Relaxed structures: SnTe

A uniaxial stress strained SnTe along [110]. Positive strain is tensile. The atoms and the rest of the lattice relaxed, so that the only stress is the imposed one.

SnTe (Fm-3m), relaxed in BLYP (our DFT code):
{"group": "Fm-3m", "cell": {"a": 6.596}, "sites": [["Sn", "4a", 0, 0, 0], ["Te", "4b", 0, 0, 0.5]]}

SnTe (Fm-3m), relaxed in HSE06 (our DFT code):
{"group": "Fm-3m", "cell": {"a": 6.392}, "sites": [["Sn", "4a", 0, 0, 0], ["Te", "4b", 0, 0, 0.5]]}

SnTe (Fm-3m), +1% uniaxial strain along [110], relaxed in PBEsol (GPAW):
{"group": "Immm", "cell": {"a": 4.408, "b": 4.479, "c": 6.271}, "sites": [["Sn", "2a", 0, 0, 0], ["Te", "2c", 0, 0, 0.5]]}

SnTe (Fm-3m), +1% uniaxial strain along [110], relaxed in BEEF-vdW (VASP):
{"group": "Immm", "cell": {"a": 4.56, "b": 4.631, "c": 6.484}, "sites": [["Sn", "2a", 0, 0, 0], ["Te", "2c", 0, 0, 0.5]]}

SnTe (Fm-3m), +1% uniaxial strain along [110], relaxed in BLYP (our DFT code):
{"group": "Immm", "cell": {"a": 4.642, "b": 4.711, "c": 6.594}, "sites": [["Sn", "2a", 0, 0, 0], ["Te", "2c", 0, 0, 0.5]]}

SnTe (Fm-3m), +1% uniaxial strain along [110], relaxed in r2SCAN (our DFT code):
{"group": "Immm", "cell": {"a": 4.479, "b": 4.549, "c": 6.369}, "sites": [["Sn", "2a", 0, 0, 0], ["Te", "2c", 0, 0, 0.5]]}

SnTe (Fm-3m), +1% uniaxial strain along [110], relaxed in HSE06 (our DFT code):
{"group": "Immm", "cell": {"a": 4.519, "b": 4.565, "c": 6.384}, "sites": [["Sn", "2a", 0, 0, 0], ["Te", "2c", 0, 0, 0.5]]}

SnTe (Fm-3m), +1% uniaxial strain along [110], relaxed in HISS+SOC (our DFT code):
{"group": "Immm", "cell": {"a": 4.45, "b": 4.525, "c": 6.355}, "sites": [["Sn", "2a", 0, 0, 0], ["Te", "2c", 0, 0, 0.5]]}

SnTe (Fm-3m), +1% uniaxial strain along [110], relaxed in LDA (CP2K):
{"group": "Immm", "cell": {"a": 4.393, "b": 4.463, "c": 6.248}, "sites": [["Sn", "2a", 0, 0, 0], ["Te", "2c", 0, 0, 0.5]]}

SnTe (Fm-3m), +2% uniaxial strain along [110], relaxed in PBEsol (GPAW):
{"group": "Immm", "cell": {"a": 4.381, "b": 4.523, "c": 6.271}, "sites": [["Sn", "2a", 0, 0, 0], ["Te", "2c", 0, 0, 0.5]]}

SnTe (Fm-3m), +2% uniaxial strain along [110], relaxed in BEEF-vdW (VASP):
{"group": "Immm", "cell": {"a": 4.536, "b": 4.677, "c": 6.483}, "sites": [["Sn", "2a", 0, 0, 0], ["Te", "2c", 0, 0, 0.5]]}

SnTe (Fm-3m), +2% uniaxial strain along [110], relaxed in BLYP (our DFT code):
{"group": "Immm", "cell": {"a": 4.621, "b": 4.758, "c": 6.591}, "sites": [["Sn", "2a", 0, 0, 0], ["Te", "2c", 0, 0, 0.5]]}

SnTe (Fm-3m), +2% uniaxial strain along [110], relaxed in r2SCAN (our DFT code):
{"group": "Immm", "cell": {"a": 4.455, "b": 4.594, "c": 6.368}, "sites": [["Sn", "2a", 0, 0, 0], ["Te", "2c", 0, 0, 0.5]]}

SnTe (Fm-3m), +2% uniaxial strain along [110], relaxed in HSE06 (our DFT code):
{"group": "Immm", "cell": {"a": 4.501, "b": 4.61, "c": 6.385}, "sites": [["Sn", "2a", 0, 0, 0], ["Te", "2c", 0, 0, 0.5]]}

SnTe (Fm-3m), +2% uniaxial strain along [110], relaxed in HISS+SOC (our DFT code):
{"group": "Immm", "cell": {"a": 4.432, "b": 4.57, "c": 6.346}, "sites": [["Sn", "2a", 0, 0, 0], ["Te", "2c", 0, 0, 0.5]]}

SnTe (Fm-3m), +2% uniaxial strain along [110], relaxed in LDA (CP2K):
{"group": "Immm", "cell": {"a": 4.369, "b": 4.507, "c": 6.248}, "sites": [["Sn", "2a", 0, 0, 0], ["Te", "2c", 0, 0, 0.5]]}

SnTe (Fm-3m), +3% uniaxial strain along [110], relaxed in PBEsol (GPAW):
{"group": "Immm", "cell": {"a": 4.356, "b": 4.567, "c": 6.27}, "sites": [["Sn", "2a", 0, 0, 0], ["Te", "2c", 0, 0, 0.5]]}

SnTe (Fm-3m), +3% uniaxial strain along [110], relaxed in BEEF-vdW (VASP):
{"group": "Immm", "cell": {"a": 4.513, "b": 4.723, "c": 6.481}, "sites": [["Sn", "2a", 0, 0, 0], ["Te", "2c", 0, 0, 0.5]]}

SnTe (Fm-3m), +3% uniaxial strain along [110], relaxed in BLYP (our DFT code):
{"group": "Immm", "cell": {"a": 4.601, "b": 4.804, "c": 6.588}, "sites": [["Sn", "2a", 0, 0, 0], ["Te", "2c", 0, 0, 0.5]]}

SnTe (Fm-3m), +3% uniaxial strain along [110], relaxed in r2SCAN (our DFT code):
{"group": "Immm", "cell": {"a": 4.431, "b": 4.639, "c": 6.367}, "sites": [["Sn", "2a", 0, 0, 0], ["Te", "2c", 0, 0, 0.5]]}

SnTe (Fm-3m), +3% uniaxial strain along [110], relaxed in HSE06 (our DFT code):
{"group": "Immm", "cell": {"a": 4.392, "b": 4.655, "c": 6.347}, "sites": [["Sn", "2a", 0, 0, 0], ["Te", "2c", 0, 0, 0.5]]}

SnTe (Fm-3m), +3% uniaxial strain along [110], relaxed in HISS+SOC (our DFT code):
{"group": "Immm", "cell": {"a": 4.408, "b": 4.615, "c": 6.344}, "sites": [["Sn", "2a", 0, 0, 0], ["Te", "2c", 0, 0, 0.5]]}

SnTe (Fm-3m), +3% uniaxial strain along [110], relaxed in LDA (CP2K):
{"group": "Immm", "cell": {"a": 4.345, "b": 4.551, "c": 6.248}, "sites": [["Sn", "2a", 0, 0, 0], ["Te", "2c", 0, 0, 0.5]]}

SnTe (Fm-3m), +3% uniaxial strain along [110], other dimensions held, relaxed in PBEsol (GPAW):
{"group": "Immm", "cell": {"a": 4.434, "b": 4.567, "c": 6.271}, "sites": [["Sn", "2a", 0, 0, 0], ["Te", "2c", 0, 0, 0.5]]}

SnTe (Fm-3m), +3% uniaxial strain along [110], other dimensions held, relaxed in BEEF-vdW (VASP):
{"group": "Immm", "cell": {"a": 4.585, "b": 4.723, "c": 6.485}, "sites": [["Sn", "2a", 0, 0, 0], ["Te", "2c", 0, 0, 0.5]]}

SnTe (Fm-3m), +3% uniaxial strain along [110], other dimensions held, relaxed in BLYP (our DFT code):
{"group": "Immm", "cell": {"a": 4.664, "b": 4.804, "c": 6.596}, "sites": [["Sn", "2a", 0, 0, 0], ["Te", "2c", 0, 0, 0.5]]}

SnTe (Fm-3m), +3% uniaxial strain along [110], other dimensions held, relaxed in r2SCAN (our DFT code):
{"group": "Immm", "cell": {"a": 4.504, "b": 4.639, "c": 6.37}, "sites": [["Sn", "2a", 0, 0, 0], ["Te", "2c", 0, 0, 0.5]]}

SnTe (Fm-3m), +3% uniaxial strain along [110], other dimensions held, relaxed in HSE06 (our DFT code):
{"group": "Immm", "cell": {"a": 4.52, "b": 4.655, "c": 6.392}, "sites": [["Sn", "2a", 0, 0, 0], ["Te", "2c", 0, 0, 0.5]]}

SnTe (Fm-3m), +3% uniaxial strain along [110], other dimensions held, relaxed in HISS+SOC (our DFT code):
{"group": "Immm", "cell": {"a": 4.48, "b": 4.615, "c": 6.336}, "sites": [["Sn", "2a", 0, 0, 0], ["Te", "2c", 0, 0, 0.5]]}

SnTe (Fm-3m), +3% uniaxial strain along [110], other dimensions held, relaxed in LDA (CP2K):
{"group": "Immm", "cell": {"a": 4.419, "b": 4.551, "c": 6.249}, "sites": [["Sn", "2a", 0, 0, 0], ["Te", "2c", 0, 0, 0.5]]}
